Hexagonal Y3Ir2RhZn3 from first principles

The starting structure is a calculated one from the Open Quantum Materials Database.

Method
We optimised the atoms and lattice with plane-wave r2SCAN in VASP, keeping the symmetry. We then ran the hybrid HSE06 (VASP) on the result. For comparison we relaxed it with PBEsol (VASP) and the machine-learned potential PET-OMAD-S.

Computing times, on virtual CPUs of a shared Intel Xeon server
Method | k-points | One run
r2SCAN (VASP) | 5×5×8 | 6 min on 2 CPUs
PBEsol (VASP) | 5×5×8 | 3.3 min on 1 CPU
revTPSS (VASP) | 5×5×8 | 5.6 min on 2 CPUs
HSE06 (VASP) | 6×6×8 | 55 min on 16 CPUs
HSEsol (VASP) | 6×6×8 | 56 min on 16 CPUs
PET-OMAD-S | n/a | under 1 s on 1 CPU
One run is the wall time to compute the 9-atom cell from scratch, at fixed geometry with those k-points, plus any analysis of its bands, orbitals and charges, which differs between methods. HSE06 (VASP) takes its exact exchange from every second k-point along each axis. HSEsol (VASP) takes its exact exchange from every second k-point along each axis.

HSE06 tends to make a metal's bands too wide and its moments too large, so a GGA is often nearer to measurement. The density of states is a broadened average over interpolated bands, and can be 20% or more from the value at the Fermi level itself.

Structure
The crystal is hexagonal (P-62m). Its primitive cell in fractional coordinates:
a, b, c = 7.102, 7.102, 3.886 Å; α, β, γ = 90°, 90°, 120°
Zn 0 0.2474 0.5
Zn 0.2474 0 0.5
Zn 0.7526 0.7526 0.5
Y 0 0.5933 0
Y 0.5933 0 0
Y 0.4067 0.4067 0
Rh 0 0 0
Ir 0.6667 0.3333 0.5
Ir 0.3333 0.6667 0.5

Properties
Method | Formation energy (eV/atom) | Bulk modulus (GPa) | Density of states within 0.4 eV of E_F (states/eV per atom) | Shear modulus (GPa)
r2SCAN | −0.765 | n/a | 0.46 | n/a
PBEsol | −0.671 | 122 | 0.49 | 40
PET-OMAD-S | −0.687 | 115 | n/a | 41
HSE06 | n/a | n/a | 0.39 | n/a

Stability
At 0 K, PBEsol finds no imaginary vibration at the zone centre.